Relaxed structures: IrCo7

One point defect at a time was put into IrCo7: Co vacancy (next to 12 Co); Ir-on-Co antisite (next to 12 Co); Co vacancy (next to 10 Co and 2 Ir). The perfect cell has 32 atoms. Its lattice was held, and the atoms relaxed.

A neutral Co vacancy (next to 12 Co) in IrCo7 (Fm-3m), 32-atom cell, spin-polarized, relaxed in r2SCAN:
{"group": "Pm-3m", "cell": {"a": 7.168}, "sites": [["Co", "3c", 0, 0.5, 0.5], ["Co", "12i", 0, 0.2496, 0.2496], ["Co", "12j", 0.2503, 0.2503, 0.5], ["Ir", "1b", 0.5, 0.5, 0.5], ["Ir", "3d", 0, 0, 0.5]]}

A neutral Co vacancy (next to 12 Co) in IrCo7 (Fm-3m), 32-atom cell, spin-polarized, relaxed in PBEsol:
{"group": "Pm-3m", "cell": {"a": 7.049}, "sites": [["Co", "3c", 0, 0.5, 0.5], ["Co", "12i", 0, 0.2478, 0.2478], ["Co", "12j", 0.2502, 0.2502, 0.5], ["Ir", "1b", 0.5, 0.5, 0.5], ["Ir", "3d", 0, 0, 0.5]]}

A neutral Ir-on-Co antisite (next to 12 Co) in IrCo7 (Fm-3m), 32-atom cell, spin-polarized, relaxed in r2SCAN:
{"group": "Pm-3m", "cell": {"a": 7.168}, "sites": [["Co", "3c", 0, 0.5, 0.5], ["Co", "12i", 0, 0.2539, 0.2539], ["Co", "12j", 0.2505, 0.2505, 0.5], ["Ir", "1a", 0, 0, 0], ["Ir", "1b", 0.5, 0.5, 0.5], ["Ir", "3d", 0, 0, 0.5]]}

A neutral Ir-on-Co antisite (next to 12 Co) in IrCo7 (Fm-3m), 32-atom cell, spin-polarized, relaxed in PBEsol:
{"group": "Pm-3m", "cell": {"a": 7.049}, "sites": [["Co", "3c", 0, 0.5, 0.5], ["Co", "12i", 0, 0.2539, 0.2539], ["Co", "12j", 0.2501, 0.2501, 0.5], ["Ir", "1a", 0, 0, 0], ["Ir", "1b", 0.5, 0.5, 0.5], ["Ir", "3d", 0, 0, 0.5]]}

A neutral Co vacancy (next to 10 Co and 2 Ir) in IrCo7 (Fm-3m), 32-atom cell, spin-polarized, relaxed in r2SCAN:
{"group": "Cmmm", "cell": {"a": 10.137, "b": 10.137, "c": 7.168}, "sites": [["Co", "2b", 0, 0.5, 0], ["Co", "2c", 0, 0.5, 0.5], ["Co", "2d", 0, 0, 0.5], ["Co", "4e", 0.25, 0.25, 0], ["Co", "4f", 0.25, 0.25, 0.5], ["Co", "4h", 0.2492, 0.5, 0.5], ["Co", "4i", 0, 0.2464, 0], ["Co", "16r", 0.1246, 0.1244, 0.2497], ["Co", "16r", 0.125, 0.3748, 0.2496], ["Ir", "4g", 0.2456, 0, 0], ["Ir", "4j", 0, 0.25, 0.5]]}

A neutral Co vacancy (next to 10 Co and 2 Ir) in IrCo7 (Fm-3m), 32-atom cell, spin-polarized, relaxed in PBEsol:
{"group": "Cmmm", "cell": {"a": 9.969, "b": 9.969, "c": 7.049}, "sites": [["Co", "2b", 0, 0.5, 0], ["Co", "2c", 0, 0.5, 0.5], ["Co", "2d", 0, 0, 0.5], ["Co", "4e", 0.25, 0.25, 0], ["Co", "4f", 0.25, 0.25, 0.5], ["Co", "4h", 0.2488, 0.5, 0.5], ["Co", "4i", 0, 0.2439, 0], ["Co", "16r", 0.124, 0.1238, 0.2492], ["Co", "16r", 0.125, 0.3748, 0.249], ["Ir", "4g", 0.2446, 0, 0], ["Ir", "4j", 0, 0.2503, 0.5]]}
